Relaxed structures: Sc3PdAg2

In Sc3PdAg2, every Sc atom was replaced by Ti, Y or Hf. Each began in the structure of Sc3PdAg2, and the atoms and the lattice relaxed within its symmetry.

Sc3PdAg2 (P4/mmm), relaxed in r2SCAN+D3(BJ)-ATM (our DFT code):
{"group": "P4/mmm", "cell": {"a": 3.352, "c": 10.13}, "sites": [["Ag", "2h", 0.5, 0.5, 0.1713], ["Pd", "1d", 0.5, 0.5, 0.5], ["Sc", "1a", 0, 0, 0], ["Sc", "2g", 0, 0, 0.3423]]}

Sc3PdAg2 (P4/mmm), relaxed in TM (VASP):
{"group": "P4/mmm", "cell": {"a": 3.352, "c": 10.139}, "sites": [["Ag", "2h", 0.5, 0.5, 0.1714], ["Pd", "1d", 0.5, 0.5, 0.5], ["Sc", "1a", 0, 0, 0], ["Sc", "2g", 0, 0, 0.3423]]}

Ti3PdAg2 (P4/mmm), spin-polarized, relaxed in PBEsol (our DFT code):
{"group": "P4/mmm", "cell": {"a": 2.795, "c": 12.177}, "sites": [["Ag", "2h", 0.5, 0.5, 0.1713], ["Pd", "1d", 0.5, 0.5, 0.5], ["Ti", "1a", 0, 0, 0], ["Ti", "2g", 0, 0, 0.3438]]}

Ti3PdAg2 (P4/mmm), spin-polarized, relaxed in r2SCAN+D3(BJ)-ATM (our DFT code):
{"group": "P4/mmm", "cell": {"a": 2.841, "c": 12.162}, "sites": [["Ag", "2h", 0.5, 0.5, 0.1712], ["Pd", "1d", 0.5, 0.5, 0.5], ["Ti", "1a", 0, 0, 0], ["Ti", "2g", 0, 0, 0.3435]]}

Y3PdAg2 (P4/mmm), relaxed in r2SCAN+D3(BJ)-ATM (our DFT code):
{"group": "P4/mmm", "cell": {"a": 3.55, "c": 10.807}, "sites": [["Ag", "2h", 0.5, 0.5, 0.1696], ["Pd", "1d", 0.5, 0.5, 0.5], ["Y", "1a", 0, 0, 0], ["Y", "2g", 0, 0, 0.3423]]}

Y3PdAg2 (P4/mmm), relaxed in TM (VASP):
{"group": "P4/mmm", "cell": {"a": 3.546, "c": 10.784}, "sites": [["Ag", "2h", 0.5, 0.5, 0.17], ["Pd", "1d", 0.5, 0.5, 0.5], ["Y", "1a", 0, 0, 0], ["Y", "2g", 0, 0, 0.342]]}

Hf3PdAg2 (P4/mmm), relaxed in PBEsol (our DFT code):
{"group": "P4/mmm", "cell": {"a": 3.424, "c": 9.503}, "sites": [["Ag", "2h", 0.5, 0.5, 0.1696], ["Hf", "1a", 0, 0, 0], ["Hf", "2g", 0, 0, 0.3411], ["Pd", "1d", 0.5, 0.5, 0.5]]}

Hf3PdAg2 (P4/mmm), relaxed in r2SCAN+D3(BJ)-ATM (our DFT code):
{"group": "P4/mmm", "cell": {"a": 3.449, "c": 9.502}, "sites": [["Ag", "2h", 0.5, 0.5, 0.1694], ["Hf", "1a", 0, 0, 0], ["Hf", "2g", 0, 0, 0.3407], ["Pd", "1d", 0.5, 0.5, 0.5]]}

Hf3PdAg2 (P4/mmm), relaxed in TM (VASP):
{"group": "P4/mmm", "cell": {"a": 3.408, "c": 9.617}, "sites": [["Ag", "2h", 0.5, 0.5, 0.1699], ["Hf", "1a", 0, 0, 0], ["Hf", "2g", 0, 0, 0.341], ["Pd", "1d", 0.5, 0.5, 0.5]]}

Y3PdAg2 (P4/mmm), held on the lattice of Sc3PdAg2, relaxed in r2SCAN (our DFT code):
{"group": "P4/mmm", "cell": {"a": 3.365, "c": 10.177}, "sites": [["Ag", "2h", 0.5, 0.5, 0.1698], ["Pd", "1d", 0.5, 0.5, 0.5], ["Y", "1a", 0, 0, 0], ["Y", "2g", 0, 0, 0.3406]]}

Y3PdAg2 (P4/mmm), held on the lattice of Sc3PdAg2, relaxed in PBEsol (our DFT code):
{"group": "P4/mmm", "cell": {"a": 3.33, "c": 10.11}, "sites": [["Ag", "2h", 0.5, 0.5, 0.1699], ["Pd", "1d", 0.5, 0.5, 0.5], ["Y", "1a", 0, 0, 0], ["Y", "2g", 0, 0, 0.3407]]}

Y3PdAg2 (P4/mmm), held on the lattice of Sc3PdAg2, relaxed in r2SCAN+D3(BJ)-ATM (our DFT code):
{"group": "P4/mmm", "cell": {"a": 3.352, "c": 10.13}, "sites": [["Ag", "2h", 0.5, 0.5, 0.1698], ["Pd", "1d", 0.5, 0.5, 0.5], ["Y", "1a", 0, 0, 0], ["Y", "2g", 0, 0, 0.3405]]}

Y3PdAg2 (P4/mmm), held on the lattice of Sc3PdAg2, relaxed in TM (VASP):
{"group": "P4/mmm", "cell": {"a": 3.351, "c": 10.145}, "sites": [["Ag", "2h", 0.5, 0.5, 0.1701], ["Pd", "1d", 0.5, 0.5, 0.5], ["Y", "1a", 0, 0, 0], ["Y", "2g", 0, 0, 0.3403]]}
